Relaxed structures: Al3PN2

Films of Al3PN2 with (110) faces were cut to different thicknesses. Each has the bulk's composition, and bare surfaces. Indices refer to the conventional cell of the ordered crystal (Cmc21). The in-plane lattice was held at the bulk's, and all atoms relaxed.

The (110) surface of Al3PN2 (Cmc21), 5.0 Å film, relaxed in PBE (GPAW):
12
Lattice="5.3839 0 0 0 5.8752 0 0 0 16.4165" pbc="T T F"
P 2.07 4.655 5.887
Al 2.806 0.786 6.833
Al 5.363 4.993 6.855
N 4.614 0.78 7.066
Al 2.73 3.747 8.122
N 2.014 1.923 8.184
N 4.706 3.776 8.232
Al 0.038 1.952 8.295
N 1.922 4.919 9.35
Al 2.671 0.706 9.561
Al 0.114 4.913 9.583
P 4.762 1.044 10.529

The (110) surface of Al3PN2 (Cmc21), 10.1 Å film, relaxed in PBE (GPAW):
24
Lattice="5.3839 0 0 0 5.8752 0 0 0 21.4575" pbc="T T F"
P 2.074 4.65 6.168
N 4.689 0.913 6.692
Al 2.885 0.853 6.774
Al 5.333 5.098 6.972
Al 0.096 2.032 7.941
N 2.021 1.909 8.075
Al 2.776 3.704 8.279
N 4.743 3.789 8.261
Al 2.343 0.713 9.614
P 4.721 0.842 9.849
N 2.032 4.659 9.829
Al 0.097 4.495 9.942
Al 2.789 4.076 11.516
P 2.029 1.853 11.609
N 4.724 3.911 11.629
Al 5.035 1.982 11.844
N 2.051 4.781 13.196
Al 0.085 4.867 13.178
N 4.713 0.786 13.383
Al 2.788 0.663 13.516
Al 2.641 3.472 14.486
Al 0.193 1.842 14.684
N 1.997 1.782 14.766
P 4.766 3.92 15.29

The (110) surface of Al3PN2 (Cmc21), 15.1 Å film, relaxed in PBE (GPAW):
36
Lattice="5.3839 0 0 0 5.8752 0 0 0 26.4984" pbc="T T F"
P 2.089 4.652 6.134
N 4.695 0.905 6.722
Al 2.89 0.843 6.8
Al 5.346 5.087 6.933
Al 0.101 2.022 7.971
N 2.031 1.906 8.105
N 4.753 3.792 8.225
Al 2.785 3.711 8.252
Al 2.363 0.726 9.657
N 2.043 4.67 9.793
P 4.74 0.87 9.909
Al 0.105 4.508 9.887
N 4.729 3.911 11.544
Al 2.807 4.082 11.477
P 2.035 1.882 11.673
Al 5.05 2.014 11.935
Al 0.116 4.924 12.989
N 2.038 4.808 13.089
N 4.73 0.759 13.409
Al 2.808 0.642 13.509
Al 2.358 3.552 14.563
P 4.727 3.684 14.825
Al 0.115 1.484 15.021
N 2.037 1.656 14.954
Al 2.797 1.058 16.612
P 2.048 4.697 16.589
N 4.735 0.896 16.706
Al 5.055 4.84 16.841
Al 0.093 1.856 18.246
N 2.061 1.774 18.273
N 4.723 3.66 18.394
Al 2.793 3.544 18.528
Al 2.654 0.48 19.565
Al 0.198 4.723 19.698
N 2.003 4.661 19.777
P 4.781 0.914 20.364
